Relaxed structures from a DFT study of interstitial Mg in SnO (P4/nmm)

They can include metastable forms and reference structures, such as a clean host or a free molecule. Learned potentials proposed many of the starting structures, and made any amorphous part.

A periodic cell (MgO24Sn24, charge +2), relaxed in r2SCAN+rVV10:
49
Lattice="7.5891 -3.7946 4.7668 3.7946 7.5891 -4.7668 -3.7946 7.5891 4.7668" pbc="T T T"
Sn 2.401 3.284 -1.794
Sn 6.621 6.683 -1.15
Sn 2.822 10.494 -1.183
Sn 2.853 6.716 -1.132
O 2.882 4.624 -0.076
O 1.076 2.784 -0.032
O 10.38 4.73 -0.01
O 6.614 4.815 0.004
O 0.99 6.634 0.035
O 4.698 6.702 0.032
O 2.813 8.611 -0.022
O 6.622 8.575 0.03
O 0.905 10.482 -0.049
O 2.823 12.38 0.036
O 0.88 14.238 -0.038
O 2.919 0.781 0.378
O 4.885 2.773 0.37
Mg 2.962 2.716 0.795
Sn 8.516 4.765 1.148
Sn 0.936 8.592 1.145
Sn 0.917 12.347 1.081
Sn 0.808 0.788 1.209
Sn 0.875 4.833 1.188
Sn 4.874 4.882 1.22
Sn 4.698 8.602 1.164
Sn 4.96 0.725 1.289
Sn 2.871 6.57 3.54
Sn 6.657 6.624 3.521
Sn 6.599 10.471 3.519
Sn 6.608 -0.984 3.633
Sn 6.696 2.818 3.582
Sn 2.857 2.82 3.683
Sn -0.911 6.741 3.71
Sn 2.682 10.446 3.678
O 6.594 8.568 4.621
O 4.789 2.812 4.708
O 0.949 2.883 4.718
O 2.905 4.68 4.739
O 6.677 4.719 4.686
O 4.778 6.615 4.684
O 2.9 8.462 4.718
O 4.673 10.446 4.737
O 4.73 -0.919 4.755
O 6.688 0.92 4.776
O 1.053 6.571 4.753
Sn 4.753 8.563 5.706
Sn 4.799 4.716 5.848
Sn 4.756 0.951 5.929
Sn 0.957 4.724 5.917

A periodic cell (MgO24Sn24), relaxed in r2SCAN+rVV10:
49
Lattice="7.5891 -3.7946 4.7668 3.7946 7.5891 -4.7668 -3.7946 7.5891 4.7668" pbc="T T T"
Sn 2.92 10.452 -1.202
Sn 6.649 6.596 -1.062
Sn 2.871 6.483 -0.973
O 1.005 10.446 -0.247
O 2.853 8.53 0.026
O 6.638 8.543 0.018
O 4.759 10.452 0.048
O 2.84 12.36 0.042
O 6.64 4.739 0.114
O 10.434 4.7 0.103
O 0.921 6.633 0.077
O 4.778 6.626 0.132
O 8.565 6.627 0.081
O 0.896 14.242 0.071
Mg 2.813 2.816 0.182
O 4.806 2.818 0.427
O 2.835 4.804 0.449
O 2.825 0.843 0.512
O 0.84 2.831 0.496
Sn 0.904 8.599 0.985
Sn 0.89 12.283 1
Sn 8.553 4.71 1.206
Sn 4.73 8.557 1.194
Sn 0.83 0.82 1.43
Sn 4.85 0.837 1.406
Sn 0.835 4.847 1.409
Sn 4.823 4.802 1.384
Sn -1.008 10.4 2.327
Sn 6.683 6.661 3.391
Sn 6.718 2.734 3.542
Sn 6.664 10.55 3.541
Sn 2.819 2.83 3.646
Sn 2.73 6.705 3.559
Sn 6.789 -0.959 3.816
Sn -0.959 6.804 3.806
Sn 2.687 10.438 3.774
O 4.71 6.663 4.442
O 6.666 4.685 4.457
O 6.667 8.607 4.46
O 4.74 2.855 4.695
O 2.843 4.768 4.719
O 4.741 10.434 4.718
O 2.849 8.505 4.837
O 6.644 0.984 4.862
O 0.971 6.651 4.87
Sn 4.806 4.801 5.656
Sn 4.84 8.502 5.707
Sn 4.736 0.974 5.938
Sn 0.946 4.751 5.961

A periodic cell (MgO24Sn24, charge +1, atomic moments summing to 0.6 μB), relaxed in r2SCAN+rVV10:
49
Lattice="7.5891 -3.7946 4.7668 3.7946 7.5891 -4.7668 -3.7946 7.5891 4.7668" pbc="T T T"
Sn 2.903 10.454 -1.204
Sn 6.661 6.609 -1.089
Sn 2.866 6.491 -0.977
O 0.972 10.449 -0.207
O 2.849 8.525 0.017
O 2.831 12.371 0.041
O 6.652 4.741 0.083
O 10.426 4.696 0.084
O 0.915 6.649 0.078
O 4.782 6.637 0.104
O 8.568 6.638 0.063
O 0.879 14.227 0.079
Mg 2.817 2.815 0.35
O 4.814 2.811 0.41
O 2.832 4.811 0.438
O 2.818 0.829 0.512
O 0.833 2.832 0.49
Sn 0.918 8.595 0.981
Sn 0.897 12.286 1.002
Sn 8.552 4.721 1.199
Sn 4.742 8.565 1.181
Sn 0.8 0.811 1.429
Sn 4.869 0.814 1.409
Sn 4.849 4.825 1.364
Sn 0.813 4.863 1.404
Sn -1.025 10.381 2.418
Sn 6.689 6.661 3.353
Sn 6.71 2.756 3.544
Sn 6.655 10.527 3.547
Sn 2.818 2.83 3.638
Sn 2.744 6.691 3.552
Sn 6.774 -0.959 3.811
Sn -0.967 6.796 3.805
Sn 2.698 10.427 3.767
O 6.674 4.727 4.485
O 4.745 6.659 4.459
O 6.667 8.566 4.494
O 4.751 2.866 4.686
O 2.851 4.768 4.716
O 4.737 10.416 4.726
O 2.853 0.966 4.77
O 6.645 0.99 4.841
O 0.959 2.872 4.796
O 0.969 6.647 4.849
O 2.866 8.487 4.84
Sn 4.8 4.793 5.632
Sn 4.833 8.501 5.697
Sn 4.741 0.976 5.936
Sn 0.949 4.753 5.962

A periodic cell (MgO24Sn24, charge +2), relaxed in r2SCAN+rVV10:
49
Lattice="7.5891 -3.7946 4.7668 3.7946 7.5891 -4.7668 -3.7946 7.5891 4.7668" pbc="T T T"
Sn 3.018 10.285 -1.269
Sn 2.805 2.897 -1.195
Sn 2.837 6.641 -1.092
Sn 6.588 6.611 -1.053
Mg 0.911 12.187 -0.91
O 0.911 10.251 -0.477
O 0.924 6.713 -0.104
O 2.771 12.287 -0.129
O 0.91 2.91 -0.039
O 4.677 2.866 -0.014
O 2.797 4.777 0
O 2.906 8.517 -0.038
O 6.608 8.493 -0.036
O 4.76 10.413 0.018
O 0.915 14.14 -0.009
O 6.616 4.736 0.053
O 4.725 6.616 0.085
Sn 0.891 8.668 0.988
Sn 0.926 1.048 1.082
Sn 4.704 0.983 1.141
Sn 8.541 4.73 1.132
Sn 0.905 4.808 1.129
Sn 4.68 4.713 1.201
Sn 4.736 8.536 1.199
Sn 0.994 12.818 1.721
Sn 6.636 -0.917 3.531
Sn 6.58 2.857 3.548
Sn 6.392 6.48 3.486
Sn -0.872 6.761 3.533
Sn 6.501 10.532 3.525
Sn 2.798 2.873 3.569
Sn 2.788 6.672 3.596
Sn 2.781 10.435 3.616
O 6.635 8.477 4.584
O 6.637 -2.812 4.688
O 4.711 -0.946 4.704
O 6.588 0.987 4.719
O 4.649 2.819 4.734
O 6.497 4.718 4.728
O 2.779 4.76 4.719
O 0.891 6.674 4.736
O -1.001 8.575 4.695
O 4.736 10.457 4.708
O 4.65 6.639 4.775
O 2.801 8.578 4.774
Sn 4.714 0.955 5.768
Sn 4.776 8.542 5.847
Sn 0.87 4.738 5.852
Sn 4.645 4.732 5.918

A periodic cell (MgO24Sn24, charge +1, atomic moments summing to 0.6 μB), relaxed in r2SCAN+rVV10:
49
Lattice="7.5891 -3.7946 4.7668 3.7946 7.5891 -4.7668 -3.7946 7.5891 4.7668" pbc="T T T"
Sn 3.095 6.849 -1.351
Sn 6.617 6.667 -1.192
Sn 2.796 10.454 -1.109
Mg 1.158 4.755 -0.605
O 3.096 4.747 -0.459
O 1.079 6.743 -0.486
O 1.075 2.787 -0.389
O 6.62 4.756 -0.071
O 4.812 2.75 -0.009
O 8.562 2.855 0.018
O 4.794 6.725 0.022
O 2.949 8.591 0.008
O 0.922 10.397 0.04
O 2.794 12.351 0.167
Sn 0.973 1.147 1.049
Sn 4.661 4.756 1.017
Sn 1.007 8.373 1.026
Sn 8.503 4.799 1.139
Sn 4.812 0.928 1.182
Sn 4.791 8.601 1.177
Sn 0.911 12.314 1.223
Sn 0.377 4.973 1.983
Sn -0.695 10.266 3.421
Sn 6.56 -1.02 3.533
Sn 6.57 2.943 3.471
Sn 2.835 2.895 3.569
Sn 2.934 6.64 3.621
Sn 6.675 6.637 3.606
Sn 2.891 10.419 3.617
Sn 6.649 10.465 3.609
Sn -0.994 6.619 3.802
O 6.604 -2.768 4.737
O 4.708 -0.881 4.717
O 2.819 1.012 4.702
O 4.758 2.827 4.709
O 6.639 4.679 4.694
O -0.865 8.487 4.736
O 6.667 8.572 4.724
O 0.952 2.934 4.757
O 2.928 4.758 4.787
O 0.987 6.599 4.767
O 4.844 6.638 4.839
O -2.851 6.729 4.783
O 2.939 8.504 4.825
O 6.799 0.992 4.859
Sn 4.666 0.983 5.861
Sn 4.804 4.7 5.913
Sn 4.82 8.551 5.874
Sn 1.003 4.744 5.95

A periodic cell (MgO50Sn50, charge +2), relaxed in r2SCAN+rVV10:
101
Lattice="0 -11.3837 4.7668 -7.5891 3.7946 9.5336 -11.3837 3.7946 -4.7668" pbc="T T T"
Sn -12.335 -0.958 -1.171
Sn -8.525 -0.885 -1.14
Sn -12.337 2.85 -1.148
Sn -8.553 2.843 -1.143
O -10.326 -4.791 -0.087
O -8.518 -2.965 -0.087
O -12.325 -2.871 0.019
O -4.743 -2.788 0.038
O -10.421 -0.966 0.017
O -2.826 -0.965 -0.019
O -6.661 -0.921 -0.017
O -12.319 0.924 -0.039
O -4.735 0.92 0.016
O -8.558 0.966 0.02
O -14.212 2.833 0.006
O -10.456 2.853 0.021
O -6.512 -4.806 0.389
Mg -8.442 -4.857 0.796
Sn -2.814 -2.855 1.146
Sn -14.21 0.933 1.144
Sn -10.584 -6.798 1.228
Sn -10.533 -2.755 1.17
Sn -6.496 -2.707 1.231
Sn -2.869 0.915 1.173
Sn -10.456 0.971 1.17
Sn -6.638 0.967 1.167
Sn -14.237 4.749 1.151
Sn -6.436 -6.871 1.304
Sn -16.111 2.903 3.542
Sn -4.73 -8.564 3.623
Sn -1.02 -8.565 3.632
Sn -12.355 -4.733 3.615
Sn -4.738 -4.739 3.614
Sn -12.323 -0.961 3.612
Sn -4.728 -0.966 3.625
Sn -8.543 -0.946 3.612
Sn -12.303 2.839 3.59
Sn -8.526 2.804 3.596
Sn -8.542 -4.744 3.714
O -2.825 -4.761 4.736
O -6.638 -0.966 4.749
O -14.243 -0.938 4.714
O -4.737 0.927 4.749
O -16.148 0.963 4.652
O -14.236 2.849 4.718
O -10.412 2.812 4.746
O -0.986 -10.431 4.753
O -6.636 -8.553 4.763
O -2.86 -8.54 4.809
O -12.345 -6.623 4.764
O -8.543 -6.636 4.768
O -4.748 -6.638 4.755
O -14.252 -4.736 4.767
O -10.43 -4.737 4.756
O -6.656 -4.741 4.77
O -8.549 -2.86 4.76
O -4.73 -2.856 4.793
O -12.347 -2.841 4.78
O -10.439 -0.948 4.774
O -12.343 0.942 4.756
O -8.524 0.93 4.775
O -6.624 2.832 4.77
O -12.293 4.699 4.772
O -16.149 4.762 4.768
O -18.096 6.627 4.802
Sn -14.242 0.952 5.839
Sn -6.629 -6.655 5.918
Sn -10.46 -6.644 5.927
Sn -2.88 -6.638 5.934
Sn -14.259 -2.835 5.908
Sn -10.458 -2.833 5.931
Sn -6.633 -2.835 5.925
Sn -10.432 0.944 5.917
Sn -6.628 0.93 5.917
Sn -18.038 4.708 5.907
Sn -14.22 4.695 5.905
Sn -16.579 -0.506 7.736
Sn -8.57 -4.786 8.316
Sn -4.733 -4.758 8.288
Sn -8.62 -0.929 8.322
Sn -8.555 2.828 8.346
Sn -4.741 -8.555 8.364
Sn -12.29 -4.805 8.353
Sn -12.315 2.855 8.363
Sn -16.111 -4.645 8.491
Sn -12.459 -0.979 8.492
O -6.66 -4.723 9.429
O -8.518 -6.668 9.483
O -4.764 -6.625 9.482
O -14.158 -4.818 9.528
O -10.399 -4.778 9.53
O -12.296 -2.937 9.523
O -8.547 -2.833 9.499
O -10.487 -0.957 9.528
O -6.653 -0.959 9.476
O -8.548 0.917 9.49
O -16.073 -2.996 9.917
Sn -6.665 -2.821 10.462
Sn -6.644 -6.649 10.614
Sn -10.409 -6.673 10.674
Sn -10.425 -2.869 10.676

A periodic cell (MgO50Sn50), relaxed in r2SCAN+rVV10:
101
Lattice="0 -11.3837 4.7668 -7.5891 3.7946 9.5336 -11.3837 3.7946 -4.7668" pbc="T T T"
Sn -12.3 -0.982 -1.123
Sn -12.349 2.825 -1.148
Sn -8.541 2.781 -1.139
Sn -8.538 -1.086 -0.987
O -2.831 -0.972 -0.007
O -12.335 0.933 0.005
O -8.539 0.907 0.04
O -4.722 0.919 0.027
O -10.445 2.828 0.002
O -14.225 2.855 0.036
Mg -8.531 -4.771 0.134
O -12.319 -2.833 0.069
O -4.738 -2.83 0.088
O -10.461 -0.96 0.09
O -6.603 -0.963 0.076
O -10.512 -4.769 0.428
O -6.553 -4.762 0.439
O -8.528 -2.782 0.417
O -8.532 -6.748 0.458
Sn -14.22 0.94 1.144
Sn -2.817 -2.852 1.176
Sn -6.637 0.948 1.173
Sn -2.844 0.912 1.186
Sn -10.439 0.959 1.175
Sn -14.219 4.773 1.159
Sn -10.529 -6.757 1.392
Sn -6.533 -6.752 1.404
Sn -10.517 -2.775 1.371
Sn -6.543 -2.761 1.38
Sn -12.244 -0.905 3.492
Sn -16.13 2.99 3.474
Sn -4.69 -8.582 3.635
Sn -12.308 -4.759 3.591
Sn -4.722 -4.756 3.617
Sn -8.525 -0.927 3.621
Sn -4.724 -0.938 3.63
Sn -8.556 2.816 3.556
Sn -12.321 2.89 3.568
Sn -8.541 -4.737 3.66
Sn -0.804 -8.564 3.774
O -14.193 -0.921 4.416
O -16.129 1.027 4.389
O -14.231 -4.735 4.706
O -12.337 -2.814 4.709
O -12.333 0.977 4.71
O -14.247 2.872 4.684
O -10.432 2.857 4.726
O -6.627 2.852 4.672
O -0.935 -10.488 4.848
O -6.631 -8.568 4.761
O -2.798 -8.565 4.807
O -8.54 -6.654 4.757
O -4.728 -6.673 4.756
O -12.333 -6.64 4.761
O -2.836 -4.754 4.757
O -10.435 -4.732 4.785
O -6.643 -4.748 4.762
O -8.541 -2.834 4.777
O -4.737 -2.84 4.756
O -10.431 -0.917 4.77
O -6.635 -0.923 4.78
O -8.54 0.974 4.766
O -4.733 0.964 4.785
O -12.327 4.745 4.758
O -16.128 4.768 4.803
O -18.059 6.618 4.862
Sn -14.29 -2.774 5.634
Sn -14.302 0.918 5.657
Sn -10.442 -6.658 5.908
Sn -6.632 -6.667 5.888
Sn -2.85 -6.66 5.918
Sn -10.467 -2.811 5.917
Sn -6.636 -2.831 5.903
Sn -10.453 0.977 5.907
Sn -6.636 0.991 5.915
Sn -18.029 4.687 5.928
Sn -14.226 4.702 5.938
Sn -16.155 -0.962 7.03
Sn -4.735 -4.722 8.064
Sn -4.723 -8.64 8.239
Sn -8.647 -4.735 8.215
Sn -8.603 -0.914 8.326
Sn -12.37 -4.715 8.412
Sn -12.34 2.809 8.416
Sn -8.507 2.863 8.405
Sn -16.13 -4.609 8.557
Sn -12.468 -0.964 8.551
O -4.738 -6.683 9.146
O -6.691 -4.735 9.135
O -8.536 -6.627 9.434
O -8.548 -2.849 9.428
O -6.647 -0.935 9.425
O -10.439 -4.749 9.508
O -8.545 0.935 9.517
O -14.193 -4.753 9.628
O -12.323 -2.885 9.636
O -10.451 -0.958 9.554
Sn -6.583 -6.575 10.368
Sn -6.586 -2.891 10.382
Sn -10.415 -6.636 10.657
Sn -10.381 -2.861 10.692

A periodic cell (MgO50Sn50, charge +1, atomic moments summing to 0.6 μB), relaxed in r2SCAN+rVV10:
101
Lattice="0 -11.3837 4.7668 -7.5891 3.7946 9.5336 -11.3837 3.7946 -4.7668" pbc="T T T"
Sn -12.314 -0.973 -1.131
Sn -12.357 2.822 -1.144
Sn -8.548 2.791 -1.147
Sn -8.545 -1.068 -1.001
O -2.836 -0.966 -0.016
O -12.341 0.931 0.003
O -8.546 0.905 0.028
O -4.727 0.929 0.015
O -10.448 2.832 0.002
O -14.233 2.856 0.035
O -12.333 -2.826 0.058
O -4.74 -2.828 0.067
O -10.471 -0.951 0.076
O -6.604 -0.953 0.059
Mg -8.54 -4.759 0.276
O -10.522 -4.758 0.393
O -6.561 -4.759 0.394
O -8.536 -2.773 0.383
Sn -14.228 0.94 1.137
Sn -2.823 -2.851 1.16
Sn -2.852 0.918 1.178
Sn -10.446 0.963 1.17
Sn -6.641 0.957 1.165
Sn -14.23 4.765 1.161
Sn -10.541 -2.752 1.35
Sn -10.553 -6.76 1.372
Sn -6.533 -6.76 1.373
Sn -6.534 -2.743 1.355
Sn -12.269 -0.906 3.519
Sn -16.135 2.965 3.493
Sn -4.699 -8.572 3.624
Sn -12.318 -4.758 3.596
Sn -4.729 -4.754 3.611
Sn -8.547 -4.737 3.647
Sn -8.531 -0.926 3.615
Sn -4.731 -0.933 3.628
Sn -8.56 2.814 3.561
Sn -12.327 2.883 3.575
Sn -0.83 -8.556 3.76
O -16.136 0.987 4.443
O -14.233 -0.92 4.478
O -8.549 -6.643 4.744
O -2.841 -4.753 4.75
O -14.244 -4.721 4.73
O -6.653 -4.749 4.746
O -12.355 -2.809 4.729
O -4.742 -2.841 4.749
O -12.35 0.974 4.741
O -14.262 2.856 4.708
O -10.436 2.854 4.727
O -6.628 2.868 4.7
O -0.947 -10.481 4.832
O -6.641 -8.562 4.753
O -2.801 -8.558 4.795
O -4.736 -6.671 4.754
O -12.344 -6.636 4.761
O -10.44 -4.723 4.769
O -8.545 -2.839 4.764
O -10.438 -0.916 4.768
O -6.641 -0.925 4.777
O -8.539 0.975 4.765
O -4.742 0.968 4.782
O -12.339 4.739 4.759
O -16.138 4.773 4.786
O -18.07 6.62 4.851
Sn -14.282 -2.787 5.664
Sn -14.295 0.931 5.685
Sn -10.447 -6.652 5.897
Sn -6.641 -6.662 5.881
Sn -2.861 -6.655 5.913
Sn -10.458 -2.813 5.914
Sn -6.638 -2.835 5.891
Sn -10.445 0.973 5.916
Sn -6.638 0.975 5.918
Sn -18.037 4.697 5.929
Sn -14.237 4.71 5.939
Sn -16.188 -0.97 7.127
Sn -4.735 -4.723 8.055
Sn -8.634 -4.743 8.235
Sn -4.729 -8.622 8.262
Sn -8.604 -0.922 8.332
Sn -12.371 -4.728 8.403
Sn -12.339 2.82 8.403
Sn -8.52 2.861 8.396
Sn -16.14 -4.623 8.543
Sn -12.459 -0.963 8.535
O -4.743 -6.648 9.201
O -6.662 -4.738 9.184
O -8.529 -6.627 9.46
O -10.444 -4.758 9.501
O -8.538 -2.86 9.452
O -10.459 -0.968 9.541
O -6.644 -0.954 9.454
O -8.545 0.931 9.506
O -14.206 -4.758 9.611
O -12.329 -2.891 9.617
O -16.138 -2.946 9.949
Sn -6.601 -6.588 10.388
Sn -6.606 -2.882 10.397
Sn -10.431 -6.638 10.666
Sn -10.399 -2.869 10.69

A periodic cell (MgO24Sn24, charge +2), relaxed in r2SCAN+rVV10:
49
Lattice="7.5891 -3.7946 4.7668 3.7946 7.5891 -4.7668 -3.7946 7.5891 4.7668" pbc="T T T"
Sn 2.774 2.824 -1.196
Sn 2.762 6.616 -1.234
Sn 2.891 10.393 -1.125
Sn 6.635 6.706 -1.027
O 4.679 2.87 -0.066
O 2.76 4.725 -0.084
O 0.889 6.656 -0.052
O 2.791 0.964 -0.022
O 0.889 2.84 0.008
O 8.519 2.846 0.027
O 10.459 4.662 0.023
O 4.624 6.585 -0.011
O 8.634 6.556 0.034
O 2.799 8.513 -0.026
O 0.93 10.422 -0.012
O 2.872 12.289 -0.004
O 0.956 14.17 0.039
O 6.607 4.769 0.066
O 6.641 8.275 0.452
Sn 4.678 1.002 1.148
Sn 4.676 4.716 1.079
Sn 0.913 4.78 1.064
Sn 0.901 8.527 1.131
Sn 0.954 0.944 1.182
Sn 8.522 4.696 1.205
Sn 4.52 8.309 1.245
Sn 0.96 12.275 1.196
Sn 2.785 3.222 3.169
Sn 6.65 -1.019 3.589
Sn 6.513 2.847 3.607
Sn -0.987 6.648 3.606
Sn 2.785 6.74 3.64
Sn 6.609 6.651 3.65
Sn 2.822 10.467 3.603
Sn 6.635 10.384 3.799
O 6.616 0.963 4.714
O 4.514 2.831 4.739
O 2.781 4.764 4.715
O 1.104 2.779 4.794
O 6.556 4.74 4.787
O 0.893 6.691 4.795
O 4.681 6.682 4.805
O 2.79 8.592 4.79
O 6.606 8.527 4.861
Mg 2.83 2.594 5.802
Sn 0.853 4.85 5.934
Sn 4.76 4.851 5.931
Sn 4.926 0.702 6.022
Sn 4.668 8.555 5.983

A periodic cell (MgO24Sn24), relaxed in r2SCAN+rVV10:
49
Lattice="7.5891 -3.7946 4.7668 3.7946 7.5891 -4.7668 -3.7946 7.5891 4.7668" pbc="T T T"
Sn 2.839 10.456 -1.27
Sn 2.972 2.821 -1.237
Sn 6.573 6.643 -1.179
Sn 2.904 6.655 -1.191
O 1.02 2.773 -0.308
O 0.96 6.613 -0.174
O 2.898 4.722 -0.068
O 6.605 4.736 0.004
O 2.85 8.588 -0.041
O 0.872 10.441 -0.008
O 2.807 12.333 -0.033
O 4.751 2.81 0.099
O 8.612 2.919 0.058
O 4.742 6.694 0.073
Sn 0.934 8.558 0.956
Sn 0.996 1.039 1.089
Sn 0.97 4.612 1.101
Sn 0.966 12.373 1.144
Sn 4.744 4.771 1.176
Sn 8.519 4.822 1.158
Sn 4.772 8.616 1.167
Sn 4.656 1.027 1.265
Sn 8.77 1.146 1.348
Sn 2.231 6.783 2.688
Sn 6.633 -0.989 3.545
Sn 6.661 2.784 3.532
Sn -0.962 6.621 3.593
Sn 6.657 10.507 3.606
Sn 2.912 2.953 3.66
Sn 6.489 6.692 3.7
Sn 2.89 10.305 3.752
O 4.704 -0.959 4.657
O 6.649 0.855 4.652
O 2.855 0.995 4.716
O 0.937 2.91 4.662
O 6.659 4.684 4.716
O 1.08 6.636 4.672
O -0.882 8.507 4.709
O 6.681 8.647 4.74
O 6.641 -2.752 4.777
O 4.842 2.791 4.797
O -2.84 6.712 4.78
O 2.967 4.676 5.056
Mg 3.043 6.675 5.231
O 4.979 6.674 5.224
O 2.955 8.658 5.238
Sn 4.754 0.898 5.857
Sn 0.887 4.635 5.941
Sn 4.934 4.555 6.066

A periodic cell (MgO24Sn24, charge +1, atomic moments summing to 0.6 μB), relaxed in r2SCAN+rVV10:
49
Lattice="7.5891 -3.7946 4.7668 3.7946 7.5891 -4.7668 -3.7946 7.5891 4.7668" pbc="T T T"
Sn 2.95 2.781 -1.26
Sn 6.665 6.651 -1.174
Sn 2.941 6.805 -1.216
Sn 2.85 10.425 -1.157
Mg 0.796 4.774 -0.553
O 0.873 2.79 -0.393
O 0.863 6.757 -0.322
O 10.397 4.694 -0.065
O 4.719 2.911 0.021
O 6.664 4.728 -0.044
O 8.539 6.578 0.004
O 4.799 6.674 -0.021
O 2.885 8.526 0.041
O 0.968 10.432 0.007
O 2.737 4.783 0.091
O 4.775 10.412 0.056
Sn 0.933 1.07 0.998
Sn 8.546 4.718 1.135
Sn 4.808 4.801 1.131
Sn 0.911 8.479 1.068
Sn 4.657 1.013 1.217
Sn 4.776 8.529 1.223
Sn 1.026 12.36 1.164
Sn 1.626 4.683 2.009
Sn 6.46 -1.102 3.434
Sn 6.471 3.066 3.454
Sn -0.918 6.638 3.589
Sn 6.66 6.721 3.633
Sn 2.83 10.411 3.629
Sn 6.681 10.393 3.598
Sn 2.874 2.842 3.796
Sn 2.847 6.771 3.75
O 6.447 0.969 4.309
O -0.912 4.729 4.718
O 6.567 4.839 4.726
O -2.789 6.67 4.745
O -0.921 8.592 4.675
O 4.753 10.387 4.74
O 2.935 0.97 4.784
O 4.74 2.943 4.801
O 4.742 6.754 4.839
O 2.852 4.805 4.908
O 0.927 6.682 4.85
O 6.685 8.572 4.851
O 2.804 8.604 4.959
Sn 4.929 0.935 5.824
Sn 4.774 8.61 5.934
Sn 0.917 4.753 5.976
Sn 4.76 4.818 5.989

A periodic cell (MgO24Sn24, charge +2), relaxed in HSE06:
49
Lattice="7.5891 -3.7946 4.7668 3.7946 7.5891 -4.7668 -3.7946 7.5891 4.7668" pbc="T T T"
Sn 2.389 3.287 -1.767
Sn 6.627 6.69 -1.154
Sn 2.823 10.49 -1.174
Sn 2.851 6.711 -1.109
O 2.88 4.612 -0.084
O 1.079 2.782 -0.035
O 8.466 2.861 -0.022
O 10.374 4.731 -0.013
O 6.619 4.826 0.004
O 0.983 6.638 0.034
O 4.705 6.705 0.025
O 2.815 8.61 -0.022
O 0.906 10.489 -0.05
O 2.827 12.375 0.038
O 0.878 14.241 -0.041
O 2.924 0.772 0.388
O 4.887 2.77 0.381
Mg 2.962 2.709 0.806
Sn 8.519 4.764 1.147
Sn 0.932 8.599 1.127
Sn 4.703 8.603 1.147
Sn 0.921 12.354 1.063
Sn 0.811 0.792 1.185
Sn 0.878 4.833 1.16
Sn 4.872 4.882 1.196
Sn 4.962 0.722 1.277
Sn 6.654 6.624 3.541
Sn 6.595 10.466 3.536
Sn 6.613 -0.979 3.649
Sn 6.687 2.823 3.592
Sn 2.881 6.563 3.555
Sn 2.857 2.82 3.694
Sn -0.909 6.74 3.734
Sn 2.68 10.442 3.713
O 6.589 8.567 4.625
O 4.784 2.812 4.704
O 0.95 2.883 4.716
O 2.905 4.673 4.731
O 6.672 4.72 4.688
O 4.78 6.617 4.693
O 2.902 8.453 4.723
O 4.732 -0.918 4.754
O 6.686 0.925 4.777
O 2.828 0.986 4.787
O 1.06 6.566 4.754
Sn 4.748 8.571 5.68
Sn 4.792 4.712 5.832
Sn 4.751 0.957 5.911
Sn 0.962 4.722 5.903

A periodic cell (MgO24Sn24, charge +1, net moment 1 μB), relaxed in HSE06:
49
Lattice="7.5891 -3.7946 4.7668 3.7946 7.5891 -4.7668 -3.7946 7.5891 4.7668" pbc="T T T"
Sn 2.898 10.455 -1.189
Sn 6.664 6.611 -1.071
Sn 2.864 6.492 -0.967
O 0.976 10.449 -0.209
O 2.839 8.528 0.026
O 2.823 12.371 0.048
O 6.655 4.74 0.085
O 10.422 4.694 0.092
O 4.78 6.637 0.102
O 8.569 6.637 0.068
O 0.915 6.656 0.09
O 0.882 14.219 0.092
Mg 2.818 2.817 0.335
O 4.814 2.812 0.395
O 2.833 4.81 0.424
O 2.816 0.835 0.49
O 0.836 2.83 0.474
Sn 0.919 8.594 0.969
Sn 0.902 12.287 0.995
Sn 8.551 4.72 1.19
Sn 4.738 8.565 1.163
Sn 4.841 4.819 1.341
Sn 0.811 0.817 1.409
Sn 4.856 0.824 1.387
Sn 0.821 4.853 1.383
Sn -1.041 10.38 2.412
Sn 6.688 6.664 3.369
Sn 6.716 2.76 3.565
Sn 2.746 6.691 3.573
Sn 6.659 10.523 3.572
Sn 2.827 2.833 3.654
Sn 6.772 -0.961 3.822
Sn -0.969 6.794 3.817
Sn 2.703 10.429 3.778
O 6.673 4.727 4.481
O 4.744 6.656 4.456
O 6.663 8.565 4.5
O 4.752 2.877 4.699
O 2.863 4.765 4.725
O 4.74 10.403 4.743
O 2.858 0.975 4.77
O 6.645 0.99 4.846
O 0.962 2.872 4.784
O 2.87 8.487 4.849
O 0.97 6.645 4.856
Sn 4.801 4.794 5.612
Sn 4.827 8.5 5.682
Sn 4.744 0.972 5.926
Sn 0.942 4.749 5.949

A periodic cell (MgO24Sn24), relaxed in HSE06:
49
Lattice="7.5891 -3.7946 4.7668 3.7946 7.5891 -4.7668 -3.7946 7.5891 4.7668" pbc="T T T"
Sn 2.922 10.452 -1.185
Sn 6.652 6.601 -1.052
Sn 2.872 6.481 -0.964
O 1.014 10.449 -0.238
O 2.858 8.528 0.025
O 6.64 8.545 0.019
O 6.639 4.742 0.109
O 10.43 4.699 0.107
O 0.923 6.631 0.074
O 4.779 6.627 0.128
O 8.561 6.629 0.084
O 4.762 10.454 0.051
O 0.9 14.246 0.064
Mg 2.815 2.816 0.188
O 4.813 2.818 0.432
O 2.83 0.839 0.507
O 0.838 2.83 0.495
O 2.838 4.807 0.452
Sn 0.914 8.591 0.966
Sn 0.902 12.294 0.982
Sn 8.55 4.713 1.195
Sn 4.733 8.557 1.182
Sn 0.834 0.822 1.413
Sn 4.851 0.835 1.403
Sn 0.835 4.845 1.395
Sn 4.824 4.805 1.375
Sn -1.008 10.397 2.297
Sn 6.68 6.663 3.432
Sn 6.717 2.735 3.559
Sn 2.727 6.702 3.57
Sn 6.66 10.55 3.556
Sn 2.818 2.826 3.658
Sn 6.783 -0.963 3.832
Sn -0.954 6.804 3.809
Sn 2.688 10.438 3.782
O 4.697 6.662 4.448
O 6.667 4.679 4.463
O 6.664 8.616 4.471
O 4.734 2.849 4.697
O 2.839 4.761 4.716
O 4.735 10.435 4.724
O -0.948 4.775 4.806
O 2.845 8.505 4.834
O 6.641 0.982 4.863
O 0.971 6.651 4.875
Sn 4.796 4.791 5.627
Sn 4.827 8.51 5.688
Sn 4.735 0.971 5.932
Sn 0.947 4.753 5.955
